Relaxed structures: LiLaZn4Ge4

In LiLaZn4Ge4, every La atom was replaced by Sc or Y. Each began in the structure of LiLaZn4Ge4, and the atoms and the lattice relaxed within its symmetry.

LiScZn4Ge4 (P4mm), held on the lattice of LiLaZn4Ge4, relaxed in PBEsol (GPAW):
{"group": "P4mm", "cell": {"a": 4.229, "c": 10.504}, "sites": [["Ge", "1a", 0, 0, 0.8632], ["Ge", "1b", 0.5, 0.5, 0.1375], ["Ge", "2c", 0, 0.5, 0.492], ["Li", "1b", 0.5, 0.5, 0.7783], ["Sc", "1a", 0, 0, 0.2486], ["Zn", "1a", 0, 0, 0.6353], ["Zn", "1b", 0.5, 0.5, 0.3594], ["Zn", "2c", 0, 0.5, 0.9968]]}
